Relaxed structures: Cs2TeCl6

Films of Cs2TeCl6 with (111) faces were cut to different thicknesses. Each has the bulk's composition, and bare surfaces. The in-plane lattice was held at the bulk's, and all atoms relaxed.

The (111) surface of Cs2TeCl6 (Fm-3m), 6.0 Å film, relaxed in PBEsol:
9
Lattice="7.3822 0 0 -3.6911 6.3932 0 0 0 16.0138" pbc="T T F"
Cl 3.691 0.037 6.553
Cl 1.878 3.178 6.553
Cl 5.505 3.178 6.553
Cs 0 0 6.679
Te 3.691 2.131 8.007
Cs 0 4.262 9.335
Cl 1.878 1.084 9.46
Cl 5.505 1.084 9.46
Cl 3.691 4.225 9.46

The (111) surface of Cs2TeCl6 (Fm-3m), 12.1 Å film, relaxed in PBEsol:
18
Lattice="7.3822 0 0 -3.6911 6.3932 0 0 0 22.0413" pbc="T T F"
Cl 3.691 0.026 6.547
Cl 1.868 3.184 6.547
Cl 5.514 3.184 6.547
Cs 0 0 6.71
Te 3.691 2.131 7.96
Cl 1.9 1.097 9.469
Cl 5.482 1.097 9.469
Cl 3.691 4.199 9.469
Cs 0 4.262 9.535
Cs 3.691 2.131 12.506
Cl 0 2.194 12.572
Cl -1.791 5.296 12.572
Cl 1.791 5.296 12.572
Te 0 4.262 14.081
Cs 0 0 15.332
Cl -1.823 3.21 15.494
Cl 1.823 3.21 15.494
Cl 0 6.367 15.494

The (111) surface of Cs2TeCl6 (Fm-3m), 18.1 Å film, relaxed in PBEsol:
27
Lattice="7.3822 0 0 -3.6911 6.3932 0 0 0 28.0688" pbc="T T F"
Cl 3.691 0.026 6.548
Cl 1.868 3.184 6.548
Cl 5.514 3.184 6.548
Cs 0 0 6.71
Te 3.691 2.131 7.961
Cl 1.901 1.097 9.471
Cl 5.482 1.097 9.471
Cl 3.691 4.198 9.471
Cs 0 4.262 9.527
Cs 3.691 2.131 12.52
Cl 0 2.183 12.565
Cl -1.801 5.302 12.565
Cl 1.801 5.302 12.565
Te 0 4.262 14.034
Cs 0 0 15.549
Cl -1.801 3.222 15.503
Cl 1.801 3.222 15.503
Cl 0 6.341 15.503
Cs 0 4.262 18.542
Cl 1.79 1.034 18.598
Cl 5.592 1.034 18.598
Cl 3.691 4.326 18.598
Te 0 0 20.107
Cs 3.691 2.131 21.359
Cl 0 2.105 21.521
Cl -1.868 5.34 21.521
Cl 1.868 5.34 21.521
